Hf3Zr3C2N4 (Amm2)

This crystal was built from Zr3CN2 (I4/mmm; itself made from ZrN by substitution) by replacing 50% of the Zr by Hf in an ordered pattern.

Method
PBE: plane-wave DFT (VASP), gave the structure
PET-MAD-S 1.6: machine-learned potential, relaxed for itself

Computing times, on virtual CPUs of a shared server
Method | k-points | One run
PBE (VASP) | 7×7×7 | 3.6 min on 4 CPUs
PET-MAD-S 1.6 | n/a | under 1 s on 1 CPU
One run is the wall time to compute the 12-atom cell from scratch, at fixed geometry with those k-points, plus any analysis of its bands, orbitals and charges, which differs between methods.

The density of states is a broadened average over interpolated bands, and can be 20% or more from the value at the Fermi level itself. The formation energy's elemental references include diamond-cubic C.

Structure
Orthorhombic, Amm2 (No. 38), with a = 4.598 Å, b = 4.600 Å, c = 13.850 Å
C 2b (1/2, 0, 0.0017), 2a (0, 0, 0.4982)
N 2a (0, 0, 0.8335), 2b (1/2, 0, 0.3294), 2b (1/2, 0, 0.6684), 2a (0, 0, 0.1687)
Zr 2a (0, 0, 0.6645), 2b (1/2, 0, 0.5002), 2b (1/2, 0, 0.8355)
Hf 2b (1/2, 0, 0.1645), 2a (0, 0, 0.9998), 2a (0, 0, 0.3355)

Stability
At 0 K, PET-MAD-S 1.6 finds no imaginary vibration in a supercell of 48 atoms.

Properties
Method | Formation energy (eV/atom) | Volume per atom (Å³) | Bulk modulus (GPa) | Density of states within 0.4 eV of E_F (states/eV per atom)
PBE | −1.539 | 12.21 | n/a | 0.24
PET-MAD-S 1.6 | −1.716 | 12.20 | 210 | n/a

It has no band gap in PBE, and the states at the Fermi level are mainly Zr d and Hf d. With 10×9×10 k-points in place of 7×7×7, PBE gives a density of states within 0.4 eV of E_F of 0.26 states/eV per atom.